Crystal record: ScRhNiGa (F-43m)

This crystal was modelled from ScRhNiZn (F-43m) by replacing Zn by Ga.

How was it computed?
Our DFT code relaxed the cell in r2SCAN, with our DFT code's soft PAW datasets, plane waves to 500 eV, Gaussian smearing of 0.1 eV. A copy was also relaxed with the hybrid HSE06 (our DFT code).

Computing times, on virtual CPUs of a shared AMD EPYC server
Method | k-points | One run
r2SCAN (our DFT code) | 11×11×11 | 28 s on 1 CPU
mBEEF (VASP) | 11×11×11 | not given
LAK (VASP) | 11×11×11 | not given
HSE06 (our DFT code) | 9×9×9 | 36 s on 4 CPUs
HISS (our DFT code) | 9×9×9 | 41 s on 4 CPUs
One run is the wall time to compute the 4-atom cell from scratch, at fixed geometry with those k-points, plus any analysis of its bands, orbitals and charges, which differs between methods.

The properties listed below are for a state with no moment on Ni. The plasma energy is the unscreened one, from the bands' slopes on the Fermi surface, which was sampled on a fine grid of its own, and not on the k-mesh. It is not the plasmon's energy, which is shifted by transitions between bands. Among metals that have been measured, Drude fits to optical data mostly come within 10% of such values for simple and noble metals. They are up to about 40% lower for transition metals and their compounds, and lower still for strongly correlated ones. The product ρλ of resistivity and mean free path follows from the Fermi surface alone, which was sampled on a fine grid of its own, and not on the k-mesh. It assumes one mean free path λ for all electrons, and gives neither ρ nor λ by itself. The smaller it is, the less resistivity a thin film's or wire's surfaces add. As a guide to real films it is rough: among metals that have been measured, fits to resistivity against thickness match it for some, and are larger for most, at times tenfold. HSE06 tends to make a metal's bands too wide and its moments too large, so a GGA is often nearer to measurement.

What does the calculation predict?
Method | Formation energy (eV/atom) | Volume per atom (Å³) | Drude plasma energy (mean over directions), in eV | Resistivity times mean free path, ρλ (mean over directions), in 10⁻¹⁶ Ω m²
r2SCAN | −0.749 | 14.25 | 5.28 | 8.9
HSE06 | −0.854 | 14.28 | n/a | n/a

It has no band gap in r2SCAN. It has none in HSE06 or HISS either. BLYP in the program Quantum ESPRESSO disagrees on the volume per atom, giving 15.31 Å³.

What is known of its stability?
At 0 K, HSE06 finds it unstable against strain, though the hybrid HISS in our DFT code finds no imaginary vibration at the zone centre.

Where are the atoms?
The crystal is cubic (F-43m). Its primitive cell in extended XYZ format, in Å:
4
Lattice="0 3.0543 3.0543 3.0543 0 3.0543 3.0543 3.0543 0" pbc="T T T"
Sc 0 0 0
Ni 4.581 4.581 4.581
Ga 3.054 3.054 3.054
Rh 1.527 1.527 1.527